Relaxed structures: IrCo2Pt

Films of IrCo2Pt were cut with (10-10) or (11-20) faces. Each has the bulk's composition, and bare surfaces. The in-plane lattice was held at the bulk's, and all atoms relaxed.

IrCo2Pt (R-3m), spin-polarized, relaxed in PBEsol:
{"group": "R-3m", "cell": {"a": 2.65, "c": 25.21}, "sites": [["Co", "6c", 0, 0, 0.2513], ["Ir", "3a", 0, 0, 0], ["Pt", "3b", 0, 0, 0.5]]}

The (10-10) surface of IrCo2Pt (R-3m), 7.6 Å film, spin-polarized, relaxed in r2SCAN:
40
Lattice="2.6709 0 0 0 25.5302 0 0 0 19.8838" pbc="T T F"
Pt 1.335 21.529 6.457
Ir 1.335 8.651 6.563
Co 1.335 2.206 6.77
Co 1.335 15.053 6.804
Pt 0 4.326 7.212
Ir 0 17.1 7.345
Co 0 10.639 7.449
Co 0 23.482 7.438
Co 1.335 6.448 7.937
Pt 1.335 12.786 7.861
Ir 1.335 0.078 8.018
Co 1.335 19.177 8.107
Co 0 2.185 8.804
Ir 0 8.468 8.798
Co 0 14.91 8.811
Pt 0 21.271 8.771
Pt 1.335 4.322 9.615
Co 1.335 10.598 9.553
Ir 1.335 17.014 9.614
Co 1.335 23.459 9.581
Ir 0 0.006 10.27
Co 0 6.422 10.331
Pt 0 12.698 10.269
Co 0 19.091 10.302
Co 1.335 2.11 11.073
Ir 1.335 8.552 11.086
Co 1.335 14.835 11.08
Pt 1.335 21.279 11.112
Co 0 23.374 11.776
Co 0 10.572 11.947
Ir 0 16.942 11.866
Pt 0 4.234 12.023
Co 1.335 6.381 12.434
Co 1.335 19.069 12.445
Ir 1.335 25.45 12.539
Pt 1.335 12.694 12.672
Co 0 1.967 13.08
Co 0 14.814 13.114
Ir 0 8.369 13.32
Pt 0 21.021 13.427

The (10-10) surface of IrCo2Pt (R-3m), 7.6 Å film, spin-polarized, relaxed in PBEsol:
40
Lattice="2.6496 0 0 0 25.2104 0 0 0 19.8838" pbc="T T F"
Pt 1.325 21.219 6.495
Ir 1.325 8.518 6.597
Co 1.325 2.171 6.814
Co 1.325 14.854 6.779
Pt 0 4.268 7.277
Co 0 10.484 7.415
Ir 0 16.865 7.384
Co 0 23.193 7.451
Pt 1.325 12.613 7.825
Ir 1.325 0.029 7.986
Co 1.325 6.34 8.081
Co 1.325 18.914 8.084
Co 0 2.126 8.811
Ir 0 8.364 8.818
Co 0 14.716 8.777
Pt 0 21 8.783
Co 1.325 10.486 9.559
Ir 1.325 16.79 9.636
Co 1.325 23.141 9.604
Pt 1.325 4.224 9.659
Ir 0 0.017 10.248
Pt 0 12.583 10.225
Co 0 6.321 10.325
Co 0 18.876 10.28
Co 1.325 2.091 11.107
Ir 1.325 8.443 11.066
Co 1.325 14.681 11.072
Pt 1.325 21.017 11.1
Co 0 10.467 11.802
Co 0 23.103 11.8
Ir 0 16.778 11.897
Pt 0 4.194 12.059
Co 1.325 18.824 12.433
Co 1.325 6.323 12.468
Ir 1.325 25.153 12.499
Pt 1.325 12.539 12.607
Co 0 1.953 13.105
Co 0 14.636 13.07
Ir 0 8.289 13.287
Pt 0 20.798 13.389

The (11-20) surface of IrCo2Pt (R-3m), 13.2 Å film, spin-polarized, relaxed in r2SCAN:
40
Lattice="8.6486 0.0069 0 -0.8285 4.5514 0 0 0 24.9231" pbc="T T F"
Pt 4.324 0.003 6.421
Ir -0.414 2.276 6.569
Co 1.918 1.112 6.709
Co 5.902 3.446 6.709
Co 6.291 1.167 7.73
Pt 3.91 2.279 7.665
Co 1.529 3.391 7.73
Ir 0 0 7.787
Pt 4.324 0.003 9.085
Ir -0.414 2.276 9.129
Co 1.927 1.158 9.158
Co 5.893 3.401 9.158
Pt 3.91 2.279 10.443
Ir 0 0 10.484
Co 6.305 1.165 10.462
Co 1.515 3.393 10.462
Pt 4.324 0.003 11.77
Co 1.927 1.172 11.784
Ir -0.414 2.276 11.782
Co 5.893 3.387 11.784
Ir 0 0 13.141
Co 6.307 1.111 13.14
Co 1.513 3.447 13.14
Pt 3.91 2.279 13.153
Ir -0.414 2.276 14.439
Pt 4.324 0.003 14.48
Co 1.929 1.118 14.461
Co 5.891 3.441 14.461
Ir 0 0 15.794
Co 6.307 1.125 15.766
Pt 3.91 2.279 15.838
Co 1.513 3.433 15.766
Ir -0.414 2.276 17.136
Co 1.943 1.116 17.193
Co 5.877 3.443 17.193
Pt 4.324 0.003 17.258
Co 6.317 1.171 18.215
Co 1.504 3.388 18.215
Ir 0 0 18.354
Pt 3.91 2.279 18.502

The (11-20) surface of IrCo2Pt (R-3m), 13.2 Å film, spin-polarized, relaxed in PBEsol:
40
Lattice="8.5416 0 0 -0.8219 4.515 0 0 0 24.9231" pbc="T T F"
Pt 4.271 0 6.498
Ir -0.411 2.258 6.615
Co 1.895 1.127 6.762
Co 5.825 3.388 6.762
Pt 3.86 2.257 7.728
Ir 0 0 7.798
Co 6.222 1.138 7.815
Co 1.497 3.377 7.815
Pt 4.271 0 9.137
Co 1.902 1.13 9.191
Ir -0.411 2.258 9.163
Co 5.817 3.385 9.191
Ir 0 0 10.486
Co 6.231 1.134 10.481
Pt 3.86 2.257 10.473
Co 1.488 3.381 10.481
Pt 4.271 0 11.78
Co 1.902 1.122 11.825
Ir -0.411 2.258 11.793
Co 5.818 3.393 11.825
Ir 0 0 13.13
Co 6.229 1.136 13.098
Pt 3.86 2.257 13.143
Co 1.491 3.379 13.098
Pt 4.271 0 14.45
Co 1.899 1.124 14.442
Ir -0.411 2.258 14.437
Co 5.821 3.391 14.442
Co 6.228 1.127 15.732
Co 1.491 3.388 15.732
Ir 0 0 15.76
Pt 3.86 2.257 15.786
Co 1.908 1.12 17.108
Ir -0.411 2.258 17.125
Co 5.811 3.395 17.108
Pt 4.271 0 17.195
Co 6.236 1.131 18.162
Co 1.484 3.384 18.162
Ir 0 0 18.309
Pt 3.86 2.257 18.425
